Relaxed structures: GeSi5

A uniaxial stress strained GeSi5 along [010]. Positive strain is tensile. Indices refer to the conventional cell of the ordered crystal (Imm2). On the cubic axes of the simpler crystal in which Si and Ge aren't told apart, [010] is of the type <110>. The atoms and the rest of the lattice relaxed, so that the only stress is the imposed one.

GeSi5 (Imm2), -0.75% uniaxial strain along [010], relaxed in r2SCAN (VASP):
{"group": "Imm2", "cell": {"a": 3.873, "b": 11.523, "c": 5.485}, "sites": [["Ge", "2a", 0, 0, 0.5006], ["Si", "2b", 0, 0.5, 0.2561], ["Si", "4d", 0, 0.169, 0.2461], ["Si", "4d", 0, 0.3329, 0.5005]]}

GeSi5 (Imm2), -0.75% uniaxial strain along [010], relaxed in PBEsol (VASP):
{"group": "Imm2", "cell": {"a": 3.871, "b": 11.513, "c": 5.481}, "sites": [["Ge", "2a", 0, 0, 0.5006], ["Si", "2b", 0, 0.5, 0.256], ["Si", "4d", 0, 0.169, 0.2461], ["Si", "4d", 0, 0.3329, 0.5006]]}

GeSi5 (Imm2), -1.5% uniaxial strain along [010], relaxed in r2SCAN (VASP):
{"group": "Imm2", "cell": {"a": 3.875, "b": 11.436, "c": 5.499}, "sites": [["Ge", "2a", 0, 0, 0.5011], ["Si", "2b", 0, 0.5, 0.2556], ["Si", "4d", 0, 0.169, 0.2456], ["Si", "4d", 0, 0.3329, 0.501]]}

GeSi5 (Imm2), -1.5% uniaxial strain along [010], relaxed in PBEsol (VASP):
{"group": "Imm2", "cell": {"a": 3.873, "b": 11.426, "c": 5.496}, "sites": [["Ge", "2a", 0, 0, 0.5012], ["Si", "2b", 0, 0.5, 0.2554], ["Si", "4d", 0, 0.169, 0.2455], ["Si", "4d", 0, 0.3329, 0.5012]]}

GeSi5 (Imm2), -2.25% uniaxial strain along [010], relaxed in r2SCAN (VASP):
{"group": "Imm2", "cell": {"a": 3.877, "b": 11.348, "c": 5.513}, "sites": [["Ge", "2a", 0, 0, 0.5017], ["Si", "2b", 0, 0.5, 0.2551], ["Si", "4d", 0, 0.169, 0.2451], ["Si", "4d", 0, 0.3328, 0.5015]]}

GeSi5 (Imm2), -2.25% uniaxial strain along [010], relaxed in PBEsol (VASP):
{"group": "Imm2", "cell": {"a": 3.875, "b": 11.339, "c": 5.511}, "sites": [["Ge", "2a", 0, 0, 0.5018], ["Si", "2b", 0, 0.5, 0.2548], ["Si", "4d", 0, 0.169, 0.245], ["Si", "4d", 0, 0.3328, 0.5017]]}

GeSi5 (Imm2), -2.25% uniaxial strain along [010], other dimensions held, relaxed in r2SCAN (VASP):
{"group": "Imm2", "cell": {"a": 3.872, "b": 11.348, "c": 5.472}, "sites": [["Ge", "2a", 0, 0, 0.5016], ["Si", "2b", 0, 0.5, 0.2551], ["Si", "4d", 0, 0.169, 0.2451], ["Si", "4d", 0, 0.3329, 0.5015]]}

GeSi5 (Imm2), -2.25% uniaxial strain along [010], other dimensions held, relaxed in PBEsol (VASP):
{"group": "Imm2", "cell": {"a": 3.87, "b": 11.339, "c": 5.466}, "sites": [["Ge", "2a", 0, 0, 0.5017], ["Si", "2b", 0, 0.5, 0.2549], ["Si", "4d", 0, 0.169, 0.245], ["Si", "4d", 0, 0.3329, 0.5017]]}
